Relaxed structures: CaRhO3

The amount of N in CaRhO3 was varied, by putting it in place of one O atom (4-fold site) in cells of 30, 20 and 10 atoms. In each cell the atoms and the lattice relaxed.

N substituting for O (4-fold site) in CaRhO3 (Cmcm), 5.56% N, spin-polarized, relaxed in r2SCAN (VASP):
{"group": "Amm2", "cell": {"a": 7.287, "b": 9.352, "c": 9.819}, "sites": [["Ca", "2a", 0, 0, 0.0882], ["Ca", "2b", 0.5, 0, 0.5851], ["Ca", "4d", 0, 0.1692, 0.5778], ["Ca", "4e", 0.5, 0.1655, 0.0799], ["N", "2a", 0, 0, 0.7845], ["O", "2b", 0.5, 0, 0.9011], ["O", "4c", 0.1971, 0, 0.4596], ["O", "4c", 0.3007, 0, 0.2069], ["O", "4d", 0, 0.1728, 0.2582], ["O", "4e", 0.5, 0.1652, 0.4077], ["O", "8f", 0.2028, 0.167, 0.963], ["O", "8f", 0.2993, 0.1666, 0.704], ["Rh", "4c", 0.2396, 0, 0.8304], ["Rh", "8f", 0.2514, 0.1665, 0.333]]}

N substituting for O (4-fold site) in CaRhO3 (Cmcm), 5.56% N, spin-polarized, relaxed in PBEsol (VASP) (doubtful):
{"group": "Amm2", "cell": {"a": 7.238, "b": 9.334, "c": 9.712}, "sites": [["Ca", "2a", 0, 0, 0.0896], ["Ca", "2b", 0.5, 0, 0.5828], ["Ca", "4d", 0, 0.169, 0.5769], ["Ca", "4e", 0.5, 0.1651, 0.0812], ["N", "2a", 0, 0, 0.784], ["O", "2b", 0.5, 0, 0.9023], ["O", "4c", 0.1975, 0, 0.4599], ["O", "4c", 0.2987, 0, 0.2058], ["O", "4d", 0, 0.1743, 0.2597], ["O", "4e", 0.5, 0.1663, 0.4064], ["O", "8f", 0.2042, 0.1663, 0.9638], ["O", "8f", 0.2991, 0.1661, 0.7036], ["Rh", "4c", 0.2397, 0, 0.8301], ["Rh", "8f", 0.2512, 0.1668, 0.333]]}

N substituting for O (4-fold site) in CaRhO3 (Cmcm), 8.33% N, spin-polarized, relaxed in r2SCAN (VASP):
20
Lattice="-1.5586 4.9125 0 6.2367 0.0008 0 -3.1183 -0.0004 -7.2739" pbc="T T T"
Rh -3.12 4.878 -7.2
O -3.122 1.277 -6.931
O 0.003 1.273 -6.929
Ca 1.541 2.401 -5.455
Ca -1.539 2.452 -5.455
O 0.011 4.191 -5.455
N -3.124 4.44 -5.455
O 0.003 1.273 -3.982
O 3.114 1.278 -3.98
Rh -3.12 4.878 -3.711
Rh 0.002 4.904 -3.621
O -1.564 3.641 -3.283
O 1.565 3.639 -3.279
O 4.677 0.696 -1.857
O 1.559 0.696 -1.78
Ca 0 2.426 -1.826
Ca 3.118 2.426 -1.811
O 1.555 3.641 -0.354
O 4.683 3.639 -0.358
Rh 3.121 4.904 -0.016

N substituting for O (4-fold site) in CaRhO3 (Cmcm), 8.33% N, spin-polarized, relaxed in PBEsol (VASP):
20
Lattice="-1.5544 4.8537 0 6.2191 0.0005 0 -3.1095 -0.0003 -7.2443" pbc="T T T"
Rh -3.111 4.817 -7.176
O -3.113 1.265 -6.909
O 0.003 1.259 -6.906
Ca -1.537 2.425 -5.433
Ca 1.539 2.375 -5.433
O 0.012 4.141 -5.433
N -3.116 4.383 -5.433
O 0.003 1.259 -3.961
O 3.106 1.265 -3.958
Rh -3.111 4.817 -3.691
Rh 0.002 4.844 -3.608
O -1.557 3.596 -3.269
O 1.557 3.594 -3.264
O 1.554 0.688 -1.774
O 4.664 0.689 -1.848
Ca 0 2.398 -1.82
Ca 3.109 2.398 -1.802
O 1.553 3.596 -0.353
O 4.667 3.594 -0.358
Rh 3.111 4.844 -0.014

N substituting for O (4-fold site) in CaRhO3 (Cmcm), 16.7% N, spin-polarized, relaxed in r2SCAN (VASP):
10
Lattice="-3.1261 0 0 -1.563 4.9147 0 0 0 -7.2683" pbc="T T T"
Rh -3.126 4.887 -7.208
O -3.126 1.291 -6.935
Ca -1.563 2.408 -5.451
N -3.126 4.419 -5.451
O -3.126 1.291 -3.967
Rh -3.126 4.887 -3.694
O -1.563 3.623 -3.301
O -1.563 0.652 -1.817
Ca -3.126 2.407 -1.817
O -1.563 3.623 -0.333

N substituting for O (4-fold site) in CaRhO3 (Cmcm), 16.7% N, spin-polarized, relaxed in PBEsol (VASP) (doubtful):
10
Lattice="-3.1151 0 0 -1.5575 4.8751 0 0 0 -7.2121" pbc="T T T"
Rh -3.115 4.844 -7.152
O -3.115 1.274 -6.879
Ca -1.558 2.396 -5.409
N -3.115 4.337 -5.409
O -3.115 1.274 -3.939
Rh -3.115 4.844 -3.666
O -1.558 3.601 -3.262
O -1.558 0.688 -1.803
Ca -3.115 2.391 -1.803
O -1.558 3.601 -0.344
